Relaxed structures: Ag2CdSnSe4

The Ag and Sn atoms of Ag2CdSnSe4 were arranged in different patterns on the sites that they share. All patterns used one cell of 16 atoms with 6 of these sites, and the atoms and the lattice relaxed.

Ag2CdSnSe4 (Fmm2), relaxed in r2SCAN (VASP):
{"group": "Fmm2", "cell": {"a": 8.502, "b": 8.502, "c": 12.408}, "sites": [["Ag", "8b", 0.25, 0.25, 0.25], ["Cd", "4a", 0, 0, 0], ["Se", "8c", 0, 0.2415, 0.3761], ["Se", "8d", 0.2415, 0, 0.6239], ["Sn", "4a", 0, 0, 0.5]]}

Ag2CdSnSe4 (started in I-4), relaxed in r2SCAN (VASP):
{"group": "C2", "cell": {"a": 8.676, "b": 11.931, "c": 6.135, "beta": 135.0}, "sites": [["Ag", "2a", 0, 0.5001, 0], ["Ag", "2b", 0, 0.75, 0.5], ["Cd", "2a", 0, 0, 0], ["Se", "4c", 0.2411, 0.3725, 0.985], ["Se", "4c", 0.2439, 0.1275, 0.5027], ["Sn", "2b", 0, 0.25, 0.5]]}

Ag2CdSnSe4 (I-4), relaxed in PBEsol (GPAW):
{"group": "I-4", "cell": {"a": 6.047, "c": 11.889}, "sites": [["Ag", "2b", 0, 0, 0.5], ["Ag", "2d", 0, 0.5, 0.75], ["Cd", "2a", 0, 0, 0], ["Se", "8g", 0.244, 0.2506, 0.3735], ["Sn", "2c", 0, 0.5, 0.25]]}

Ag2CdSnSe4 (Ama2), relaxed in PBEsol (GPAW) (doubtful: it relaxed to a cell whose proportions differ from the given one's by over 8%):
{"group": "Ama2", "cell": {"a": 8.831, "b": 8.462, "c": 11.699}, "sites": [["Ag", "4a", 0, 0, 0.9911], ["Ag", "4b", 0.25, 0.2674, 0.2416], ["Cd", "4b", 0.25, 0.2227, 0.7511], ["Se", "4b", 0.25, 0.0021, 0.3727], ["Se", "4b", 0.25, 0.4897, 0.3874], ["Se", "8c", 0.0001, 0.2462, 0.1267], ["Sn", "4a", 0, 0, 0.503]]}

Ag2CdSnSe4 (Aem2), relaxed in PBEsol (GPAW):
{"group": "Aem2", "cell": {"a": 8.475, "b": 8.603, "c": 12.026}, "sites": [["Ag", "4b", 0.5, 0, 0.0122], ["Ag", "4c", 0.2466, 0.25, 0.2524], ["Cd", "4c", 0.2674, 0.25, 0.7501], ["Se", "4c", 0.0026, 0.25, 0.6199], ["Se", "4c", 0.4889, 0.25, 0.1268], ["Se", "8d", 0.2545, 0.003, 0.3751], ["Sn", "4a", 0, 0, 0.4887]]}
